Relaxed structures: Pd2Te3

One point defect at a time was put into Pd2Te3: Pd vacancy (7-fold site); Te interstitial. The perfect cell has 30 atoms. Its lattice was held, and the atoms relaxed.

Pd2Te3 (P-3m1), relaxed in r2SCAN:
{"group": "P-3m1", "cell": {"a": 4.114, "c": 16.138}, "sites": [["Pd", "1a", 0, 0, 0], ["Pd", "1b", 0, 0, 0.5], ["Pd", "2c", 0, 0, 0.1823], ["Te", "2d", "1/3", "2/3", 0.0923], ["Te", "2d", "1/3", "2/3", 0.4164], ["Te", "2d", "1/3", "2/3", 0.7348]]}

Pd2Te3 (P-3m1), relaxed in PBEsol:
{"group": "P-3m1", "cell": {"a": 4.089, "c": 15.685}, "sites": [["Pd", "1a", 0, 0, 0], ["Pd", "1b", 0, 0, 0.5], ["Pd", "2c", 0, 0, 0.1832], ["Te", "2d", "1/3", "2/3", 0.2674], ["Te", "2d", "1/3", "2/3", 0.5847], ["Te", "2d", "1/3", "2/3", 0.9075]]}

Pd2Te3 (P-3m1), relaxed in r2SCAN+rVV10:
{"group": "P-3m1", "cell": {"a": 4.096, "c": 15.97}, "sites": [["Pd", "1a", 0, 0, 0], ["Pd", "1b", 0, 0, 0.5], ["Pd", "2c", 0, 0, 0.1832], ["Te", "2d", "1/3", "2/3", 0.0925], ["Te", "2d", "1/3", "2/3", 0.4154], ["Te", "2d", "1/3", "2/3", 0.7329]]}

A neutral Pd vacancy (7-fold site) in Pd2Te3 (P-3m1), 30-atom cell, relaxed in r2SCAN:
{"group": "P31m", "cell": {"a": 7.125, "c": 16.138}, "sites": [["Pd", "1a", 0, 0, 0.0056], ["Pd", "1a", 0, 0, 0.4983], ["Pd", "1a", 0, 0, 0.8184], ["Pd", "2b", "1/3", "2/3", 0.0007], ["Pd", "2b", "1/3", "2/3", 0.1823], ["Pd", "2b", "1/3", "2/3", 0.4984], ["Pd", "2b", "1/3", "2/3", 0.8184], ["Te", "3c", 0, 0.3319, 0.0911], ["Te", "3c", 0, 0.3322, 0.736], ["Te", "3c", 0, 0.3355, 0.4126], ["Te", "3c", 0, 0.6503, 0.2677], ["Te", "3c", 0, 0.6678, 0.5812], ["Te", "3c", 0, 0.6693, 0.9097]]}

A neutral Pd vacancy (7-fold site) in Pd2Te3 (P-3m1), 30-atom cell, relaxed in PBEsol:
{"group": "P31m", "cell": {"a": 7.083, "c": 15.685}, "sites": [["Pd", "1a", 0, 0, 0.1819], ["Pd", "1a", 0, 0, 0.5012], ["Pd", "1a", 0, 0, 0.994], ["Pd", "2b", "1/3", "2/3", 0.1825], ["Pd", "2b", "1/3", "2/3", 0.5009], ["Pd", "2b", "1/3", "2/3", 0.8177], ["Pd", "2b", "1/3", "2/3", 0.9993], ["Te", "3c", 0, 0.3313, 0.0904], ["Te", "3c", 0, 0.3322, 0.417], ["Te", "3c", 0, 0.3417, 0.7326], ["Te", "3c", 0, 0.6648, 0.5877], ["Te", "3c", 0, 0.6677, 0.2661], ["Te", "3c", 0, 0.6695, 0.908]]}

A neutral Pd vacancy (7-fold site) in Pd2Te3 (P-3m1), 30-atom cell, relaxed in r2SCAN+rVV10:
{"group": "P31m", "cell": {"a": 7.094, "c": 15.97}, "sites": [["Pd", "1a", 0, 0, 0.0055], ["Pd", "1a", 0, 0, 0.4984], ["Pd", "1a", 0, 0, 0.8178], ["Pd", "2b", "1/3", "2/3", 0.0009], ["Pd", "2b", "1/3", "2/3", 0.1827], ["Pd", "2b", "1/3", "2/3", 0.4988], ["Pd", "2b", "1/3", "2/3", 0.8176], ["Te", "3c", 0, 0.3308, 0.0921], ["Te", "3c", 0, 0.3323, 0.7341], ["Te", "3c", 0, 0.3354, 0.4121], ["Te", "3c", 0, 0.6567, 0.2678], ["Te", "3c", 0, 0.6679, 0.5826], ["Te", "3c", 0, 0.669, 0.9095]]}

A neutral Te interstitial in Pd2Te3 (P-3m1), 30-atom cell, relaxed in r2SCAN:
{"group": "P31m", "cell": {"a": 7.125, "c": 16.138}, "sites": [["Pd", "1a", 0, 0, 0.1746], ["Pd", "1a", 0, 0, 0.6521], ["Pd", "1a", 0, 0, 0.8237], ["Pd", "1a", 0, 0, 0.9984], ["Pd", "2b", "1/3", "2/3", 0.1757], ["Pd", "2b", "1/3", "2/3", 0.4896], ["Pd", "2b", "1/3", "2/3", 0.8188], ["Pd", "2b", "1/3", "2/3", 0.9974], ["Te", "1a", 0, 0, 0.4809], ["Te", "3c", 0, 0.3344, 0.0873], ["Te", "3c", 0, 0.3401, 0.737], ["Te", "3c", 0, 0.3709, 0.3951], ["Te", "3c", 0, 0.6302, 0.5835], ["Te", "3c", 0, 0.6657, 0.9086], ["Te", "3c", 0, 0.6688, 0.2577]]}

A neutral Te interstitial in Pd2Te3 (P-3m1), 30-atom cell, relaxed in PBEsol:
{"group": "P31m", "cell": {"a": 7.083, "c": 15.685}, "sites": [["Pd", "1a", 0, 0, 0.0013], ["Pd", "1a", 0, 0, 0.1773], ["Pd", "1a", 0, 0, 0.3518], ["Pd", "1a", 0, 0, 0.8249], ["Pd", "2b", "1/3", "2/3", 0.0027], ["Pd", "2b", "1/3", "2/3", 0.1822], ["Pd", "2b", "1/3", "2/3", 0.5095], ["Pd", "2b", "1/3", "2/3", 0.8228], ["Te", "1a", 0, 0, 0.5228], ["Te", "3c", 0, 0.329, 0.7412], ["Te", "3c", 0, 0.3337, 0.0915], ["Te", "3c", 0, 0.3718, 0.4147], ["Te", "3c", 0, 0.6264, 0.605], ["Te", "3c", 0, 0.6603, 0.2642], ["Te", "3c", 0, 0.6647, 0.9125]]}

A neutral Te interstitial in Pd2Te3 (P-3m1), 30-atom cell, relaxed in r2SCAN+rVV10:
{"group": "P31m", "cell": {"a": 7.094, "c": 15.97}, "sites": [["Pd", "1a", 0, 0, 0.1749], ["Pd", "1a", 0, 0, 0.6509], ["Pd", "1a", 0, 0, 0.8233], ["Pd", "1a", 0, 0, 0.9987], ["Pd", "2b", "1/3", "2/3", 0.1766], ["Pd", "2b", "1/3", "2/3", 0.4896], ["Pd", "2b", "1/3", "2/3", 0.8183], ["Pd", "2b", "1/3", "2/3", 0.9974], ["Te", "1a", 0, 0, 0.4798], ["Te", "3c", 0, 0.3348, 0.0874], ["Te", "3c", 0, 0.3403, 0.7361], ["Te", "3c", 0, 0.371, 0.3945], ["Te", "3c", 0, 0.6295, 0.5842], ["Te", "3c", 0, 0.666, 0.9085], ["Te", "3c", 0, 0.6699, 0.2588]]}
